Computed properties of Zr4Pd7Ge6 (Im-3m)

This crystal was derived from Zr4Co7Ge6 (Im-3m) by replacing Co by Pd.

How was it computed?
PBEsol: plane-wave DFT (Quantum ESPRESSO), gave the structure
MACE-MPA-0: machine-learned potential, relaxed for itself

Computing times, on virtual CPUs of a shared Intel Xeon server
Method | k-points | One run
PBEsol (Quantum ESPRESSO) | 6×6×6 | 3 min on 8 CPUs
MACE-MPA-0 | n/a | under 1 s on 1 CPU
One run is the wall time to compute the 17-atom cell from scratch, at fixed geometry with those k-points, plus any analysis of its bands, orbitals and charges, which differs between methods.

A machine-learned potential finds that this structure, once disturbed, distorts and gains at least 6 meV per atom. The density of states is a broadened average over interpolated bands, and can be 20% or more from the value at the Fermi level itself.

What does the calculation predict?
Formation energy (eV/atom): PBEsol gives −0.753, MACE-MPA-0 gives −0.708
Volume per atom (Å³): PBEsol gives 16.34, MACE-MPA-0 gives 16.89
Bulk modulus (GPa): MACE-MPA-0 gives 151
Density of states within 0.4 eV of E_F (states/eV per atom): PBEsol gives 0.68

It has no band gap in PBEsol, and the states at the Fermi level are mainly Zr d and Pd d.

What is known of its stability?
At 0 K, MACE-MPA-0 finds no imaginary vibration at the zone centre.

Where are the atoms?
The crystal is cubic (Im-3m). Its primitive cell in extended XYZ format, in Å:
17
Lattice="-4.1107 4.1107 4.1107 4.1107 -4.1107 4.1107 4.1107 4.1107 -4.1107" pbc="T T T"
Pd 0 0 0
Pd 2.055 0 4.111
Pd 2.055 4.111 0
Pd 0 2.055 4.111
Pd 4.111 2.055 0
Pd 4.111 0 2.055
Pd 0 4.111 2.055
Ge 2.55 0 0
Ge 5.672 0 0
Ge 0 2.55 0
Ge 0 5.672 0
Ge 0 0 2.55
Ge 0 0 5.672
Zr 2.055 2.055 2.055
Zr -2.055 2.055 2.055
Zr 2.055 2.055 -2.055
Zr 2.055 -2.055 2.055